Computed properties of Ba4Y3LuO10 (Cm)

Ba4Y3LuO10 was built from Ba2Lu2O5 (Ima2) by replacing 75% of the Lu by Y in an ordered pattern.

Structure relaxed by HSE06 in a DFT program. Relaxed separately: r2SCAN and the hybrid B3LYP+SOC.

Computing times, on virtual CPUs of a shared AMD EPYC server
Method | k-points | One run
HSE06 | 3×3×3 | 97 s on 2 CPUs
r2SCAN | 4×4×4 | 2.7 min on 1 CPU
r2SCAN+D3(BJ)-ATM | 4×4×4 | 72 s on 1 CPU
B3LYP+SOC | 3×3×3 | 3.7 min on 12 CPUs
One run is the wall time to compute the 18-atom cell from scratch, at fixed geometry with those k-points, plus any analysis of its bands, orbitals and charges, which differs between methods. Semilocal runs correct the energies, forces and stresses of HSE06 and B3LYP+SOC for a coarse k-mesh, and a single run's time leaves them out.

B3LYP is a global hybrid with parameters that were fitted to molecules. The HSE06 k-mesh is coarse, which can put its gap about 0.05 eV off.

data_Ba4Y3LuO10
_symmetry_space_group_name_H-M 'Cm'
_symmetry_Int_Tables_number 8
_cell_length_a 8.92
_cell_length_b 16.591
_cell_length_c 6.212
_cell_angle_alpha 90
_cell_angle_beta 134.13
_cell_angle_gamma 90
loop_
_atom_site_label
_atom_site_fract_x
_atom_site_fract_y
_atom_site_fract_z
O1 0.61 0 0.7348
O2 0.385 0 0.0029
O3 0.0055 0.2634 0.5018
O4 0.4957 0.237 0.9922
O5 0.1784 0.1102 0.3952
O6 0.3225 0.388 0.5385
Ba1 0.2239 0.1428 0.9755
Ba2 0.2761 0.3572 0.0292
Y1 0.2505 0.2495 0.4939
Y2 0.6812 0 0.465
Lu1 0.3186 0 0.603

Ba has 7 O at 2.63 to 2.95 Å; Lu has 4 O at 2.08 to 2.12 Å.

Property | HSE06 | r2SCAN | B3LYP+SOC
Band gap (eV) | 4.16 | 3.13 | 4.44
Formation energy (eV/atom) | −3.190 | −3.364 | n/a
Volume per atom (Å³) | 18.33 | 18.40 | 18.91
Harmonic-mean electron mass (m_e) | n/a | 0.541 | n/a

In HSE06 the gap is direct.

At 0 K, HSE06 finds no imaginary vibration at the zone centre.